Relaxed structures: HgZn4S2Se3

Biaxial strain was applied to HgZn4S2Se3 in the (10-10) plane. Positive strain is tensile. Indices refer to the conventional cell of the ordered crystal (R3m). The atoms and the rest of the lattice relaxed, so that the only stress is the imposed one.

HgZn4S2Se3 (R3m), relaxed in PBEsol (VASP):
{"group": "R3m", "cell": {"a": 3.977, "c": 48.884}, "sites": [["Hg", "3a", 0, 0, 0.5982], ["S", "3a", 0, 0, 0.2439], ["S", "3a", 0, 0, 0.8496], ["Se", "3a", 0, 0, 0.0518], ["Se", "3a", 0, 0, 0.4518], ["Se", "3a", 0, 0, 0.6518], ["Zn", "3a", 0, 0, 0.0019], ["Zn", "3a", 0, 0, 0.1967], ["Zn", "3a", 0, 0, 0.402], ["Zn", "3a", 0, 0, 0.8022]]}

HgZn4S2Se3 (R3m), relaxed in r2SCAN (VASP):
{"group": "R3m", "cell": {"a": 3.998, "c": 49.192}, "sites": [["Hg", "3a", 0, 0, 0.5984], ["S", "3a", 0, 0, 0.2438], ["S", "3a", 0, 0, 0.8494], ["Se", "3a", 0, 0, 0.0518], ["Se", "3a", 0, 0, 0.4517], ["Se", "3a", 0, 0, 0.652], ["Zn", "3a", 0, 0, 0.002], ["Zn", "3a", 0, 0, 0.1967], ["Zn", "3a", 0, 0, 0.402], ["Zn", "3a", 0, 0, 0.8021]]}

HgZn4S2Se3 (R3m), -0.8% biaxial strain in the (10-10) plane, relaxed in HSE06 (VASP):
{"group": "Cm", "cell": {"a": 7.01, "b": 3.987, "c": 16.501, "beta": 98.5}, "sites": [["Hg", "2a", 0.4041, 0, 0.206], ["S", "2a", 0.1492, 0, 0.4507], ["S", "2a", 0.2555, 0.5, 0.2666], ["Se", "2a", 0.0472, 0.5, 0.6444], ["Se", "2a", 0.3475, 0, 0.0448], ["Se", "2a", 0.4477, 0.5, 0.8447], ["Zn", "2a", 0.0989, 0.5, 0.7945], ["Zn", "2a", 0.1982, 0, 0.5939], ["Zn", "2a", 0.3029, 0.5, 0.4095], ["Zn", "2a", 0.4988, 0.5, 0.9949]]}

HgZn4S2Se3 (R3m), -0.8% biaxial strain in the (10-10) plane, relaxed in PBEsol (VASP):
{"group": "Cm", "cell": {"a": 6.941, "b": 3.946, "c": 16.344, "beta": 98.52}, "sites": [["Hg", "2a", 0.4044, 0, 0.2058], ["S", "2a", 0.149, 0, 0.4508], ["S", "2a", 0.2561, 0.5, 0.2679], ["Se", "2a", 0.047, 0.5, 0.6443], ["Se", "2a", 0.3475, 0, 0.0442], ["Se", "2a", 0.4474, 0.5, 0.8443], ["Zn", "2a", 0.0986, 0.5, 0.7942], ["Zn", "2a", 0.1981, 0, 0.5937], ["Zn", "2a", 0.303, 0.5, 0.4103], ["Zn", "2a", 0.4989, 0.5, 0.9945]]}

HgZn4S2Se3 (R3m), -0.8% biaxial strain in the (10-10) plane, relaxed in r2SCAN (VASP):
{"group": "Cm", "cell": {"a": 6.975, "b": 3.966, "c": 16.447, "beta": 98.51}, "sites": [["Hg", "2a", 0.4065, 0, 0.2052], ["S", "2a", 0.1494, 0, 0.4512], ["S", "2a", 0.258, 0.5, 0.2682], ["Se", "2a", 0.045, 0.5, 0.6445], ["Se", "2a", 0.3472, 0, 0.0438], ["Se", "2a", 0.4478, 0.5, 0.8445], ["Zn", "2a", 0.099, 0.5, 0.7943], ["Zn", "2a", 0.1954, 0, 0.5937], ["Zn", "2a", 0.3032, 0.5, 0.4101], ["Zn", "2a", 0.4985, 0.5, 0.9945]]}

HgZn4S2Se3 (R3m), -1.6% biaxial strain in the (10-10) plane, relaxed in HSE06 (VASP):
{"group": "Cm", "cell": {"a": 7.061, "b": 3.955, "c": 16.388, "beta": 98.96}, "sites": [["Hg", "2a", 0.0931, 0.5, 0.7936], ["S", "2a", 0.2443, 0, 0.7336], ["S", "2a", 0.3519, 0.5, 0.5496], ["Se", "2a", 0.0532, 0, 0.1556], ["Se", "2a", 0.1536, 0.5, 0.9556], ["Se", "2a", 0.4539, 0, 0.3559], ["Zn", "2a", 0.0009, 0, 0.0047], ["Zn", "2a", 0.1972, 0, 0.5901], ["Zn", "2a", 0.3015, 0.5, 0.4059], ["Zn", "2a", 0.4005, 0, 0.2053]]}

HgZn4S2Se3 (R3m), -1.6% biaxial strain in the (10-10) plane, relaxed in PBEsol (VASP):
{"group": "Cm", "cell": {"a": 6.995, "b": 3.914, "c": 16.233, "beta": 99.0}, "sites": [["Hg", "2a", 0.4074, 0, 0.2062], ["S", "2a", 0.1478, 0, 0.4504], ["S", "2a", 0.2565, 0.5, 0.2677], ["Se", "2a", 0.0454, 0.5, 0.6439], ["Se", "2a", 0.3465, 0, 0.0438], ["Se", "2a", 0.4465, 0.5, 0.844], ["Zn", "2a", 0.0993, 0.5, 0.7945], ["Zn", "2a", 0.1979, 0, 0.5939], ["Zn", "2a", 0.303, 0.5, 0.4108], ["Zn", "2a", 0.4996, 0.5, 0.9948]]}

HgZn4S2Se3 (R3m), -1.6% biaxial strain in the (10-10) plane, relaxed in r2SCAN (VASP):
{"group": "Cm", "cell": {"a": 7.027, "b": 3.934, "c": 16.335, "beta": 98.99}, "sites": [["Hg", "2a", 0.0919, 0.5, 0.7944], ["S", "2a", 0.2428, 0, 0.7318], ["S", "2a", 0.3522, 0.5, 0.549], ["Se", "2a", 0.0532, 0, 0.156], ["Se", "2a", 0.1544, 0.5, 0.9566], ["Se", "2a", 0.4544, 0, 0.356], ["Zn", "2a", 0.0015, 0, 0.0055], ["Zn", "2a", 0.1974, 0, 0.5891], ["Zn", "2a", 0.302, 0.5, 0.4059], ["Zn", "2a", 0.4005, 0, 0.2058]]}

HgZn4S2Se3 (R3m), -2.4% biaxial strain in the (10-10) plane, relaxed in HSE06 (VASP):
{"group": "Cm", "cell": {"a": 7.114, "b": 3.923, "c": 16.276, "beta": 99.46}, "sites": [["Hg", "2a", 0.41, 0, 0.2068], ["S", "2a", 0.1468, 0, 0.45], ["S", "2a", 0.2563, 0.5, 0.2661], ["Se", "2a", 0.0453, 0.5, 0.6437], ["Se", "2a", 0.3454, 0, 0.0441], ["Se", "2a", 0.4454, 0.5, 0.844], ["Zn", "2a", 0.0994, 0.5, 0.7951], ["Zn", "2a", 0.1991, 0, 0.5945], ["Zn", "2a", 0.3026, 0.5, 0.4103], ["Zn", "2a", 0.4996, 0.5, 0.9955]]}

HgZn4S2Se3 (R3m), -2.4% biaxial strain in the (10-10) plane, relaxed in PBEsol (VASP):
{"group": "Cm", "cell": {"a": 7.049, "b": 3.882, "c": 16.121, "beta": 99.46}, "sites": [["Hg", "2a", 0.4113, 0, 0.2066], ["S", "2a", 0.1466, 0, 0.45], ["S", "2a", 0.2576, 0.5, 0.2674], ["Se", "2a", 0.0443, 0.5, 0.6435], ["Se", "2a", 0.3446, 0, 0.0435], ["Se", "2a", 0.4451, 0.5, 0.8436], ["Zn", "2a", 0.0996, 0.5, 0.7948], ["Zn", "2a", 0.1985, 0, 0.5942], ["Zn", "2a", 0.3031, 0.5, 0.4112], ["Zn", "2a", 0.4993, 0.5, 0.9951]]}

HgZn4S2Se3 (R3m), -2.4% biaxial strain in the (10-10) plane, relaxed in r2SCAN (VASP):
{"group": "Cm", "cell": {"a": 7.081, "b": 3.902, "c": 16.222, "beta": 99.46}, "sites": [["Hg", "2a", 0.4119, 0, 0.206], ["S", "2a", 0.1466, 0, 0.4506], ["S", "2a", 0.2581, 0.5, 0.2678], ["Se", "2a", 0.0443, 0.5, 0.6439], ["Se", "2a", 0.345, 0, 0.0429], ["Se", "2a", 0.4448, 0.5, 0.8436], ["Zn", "2a", 0.0989, 0.5, 0.7948], ["Zn", "2a", 0.1983, 0, 0.5946], ["Zn", "2a", 0.3025, 0.5, 0.4111], ["Zn", "2a", 0.4996, 0.5, 0.9948]]}

HgZn4S2Se3 (R3m), -2.4% biaxial strain in the (10-10) plane, other dimensions held, relaxed in HSE06 (VASP):
{"group": "Cm", "cell": {"a": 6.961, "b": 3.923, "c": 16.224, "beta": 98.22}, "sites": [["Hg", "2a", 0.4094, 0, 0.2058], ["S", "2a", 0.1483, 0, 0.4504], ["S", "2a", 0.2576, 0.5, 0.2669], ["Se", "2a", 0.0452, 0.5, 0.6441], ["Se", "2a", 0.3447, 0, 0.0443], ["Se", "2a", 0.4457, 0.5, 0.8443], ["Zn", "2a", 0.0989, 0.5, 0.7946], ["Zn", "2a", 0.1982, 0, 0.5941], ["Zn", "2a", 0.3039, 0.5, 0.4104], ["Zn", "2a", 0.498, 0.5, 0.9951]]}

HgZn4S2Se3 (R3m), -2.4% biaxial strain in the (10-10) plane, other dimensions held, relaxed in PBEsol (VASP):
{"group": "Cm", "cell": {"a": 6.889, "b": 3.882, "c": 16.069, "beta": 98.22}, "sites": [["Hg", "2a", 0.0887, 0.5, 0.7944], ["S", "2a", 0.2405, 0, 0.7318], ["S", "2a", 0.3516, 0.5, 0.5496], ["Se", "2a", 0.055, 0, 0.156], ["Se", "2a", 0.1568, 0.5, 0.9563], ["Se", "2a", 0.4549, 0, 0.356], ["Zn", "2a", 0.0034, 0, 0.0054], ["Zn", "2a", 0.1955, 0, 0.5887], ["Zn", "2a", 0.3018, 0.5, 0.4061], ["Zn", "2a", 0.4017, 0, 0.2057]]}

HgZn4S2Se3 (R3m), -2.4% biaxial strain in the (10-10) plane, other dimensions held, relaxed in r2SCAN (VASP):
{"group": "Cm", "cell": {"a": 6.924, "b": 3.902, "c": 16.169, "beta": 98.21}, "sites": [["Hg", "2a", 0.4106, 0, 0.2049], ["S", "2a", 0.1479, 0, 0.451], ["S", "2a", 0.2589, 0.5, 0.2684], ["Se", "2a", 0.0461, 0.5, 0.6443], ["Se", "2a", 0.3434, 0, 0.0432], ["Se", "2a", 0.4449, 0.5, 0.844], ["Zn", "2a", 0.0982, 0.5, 0.7945], ["Zn", "2a", 0.1993, 0, 0.5943], ["Zn", "2a", 0.3035, 0.5, 0.4111], ["Zn", "2a", 0.4972, 0.5, 0.9944]]}
